Trigonal PtAg2CuIn2 from first principles

This crystal was modelled from NiAg2CuIn2 (P3m1; itself made from Cu2In by substitution) by replacing Ni by Pt.

Method
We optimised the atoms and lattice with plane-wave r2SCAN in VASP, keeping the symmetry. For comparison we relaxed it with PBEsol (GPAW), the machine-learned potential SevenNet-0 and SOGGA (VASP).

Computing times, on virtual CPUs of a shared Intel Xeon server
Method | k-points | One run
r2SCAN (VASP) | 10×10×7 | not given
PBEsol (GPAW) | 10×10×7 | 2 min on 6 CPUs
SOGGA (VASP) | 10×10×7 | not given
revTPSS (VASP) | 10×10×7 | not given
HSE06 (VASP) | 8×8×6 | not given
HSE12s (VASP) | 8×8×6 | not given
SevenNet-0 | n/a | under 1 s on 1 CPU
One run is the wall time to compute the 6-atom cell from scratch, at fixed geometry with those k-points, plus any analysis of its bands, orbitals and charges, which differs between methods. HSE06 (VASP) takes its exact exchange from every second k-point along each axis.

A machine-learned potential finds that this structure, once disturbed, distorts and gains at least 19 meV per atom. SOGGA is a GGA for solids, which keeps the gradient expansion to second order. The density of states is a broadened average over interpolated bands, and can be 20% or more from the value at the Fermi level itself.

Properties
Formation energy (eV/atom): r2SCAN gives −0.129, PBEsol gives −0.122, SevenNet-0 gives −0.088, SOGGA gives −0.120
Volume per atom (Å³): r2SCAN gives 17.39, PBEsol gives 16.92, SevenNet-0 gives 17.94, SOGGA gives 16.69
Density of states at E_F (states/eV per atom): r2SCAN gives 0.24, PBEsol gives 0.25, SOGGA gives 0.25

It has no band gap in r2SCAN. It has none in HSE06 or HSE12s either.

Stability
At 0 K, SevenNet-0 finds almost no stiffness against one strain.

Structure
Trigonal, P3m1 (No. 156), with a = 4.610 Å, c = 5.669 Å
Pt 1c (2/3, 1/3, 0.210)
Cu 1a (0, 0, 0.480)
Ag 1a (0, 0, 0.986), 1b (1/3, 2/3, 0.817)
In 1c (2/3, 1/3, 0.695), 1b (1/3, 2/3, 0.312)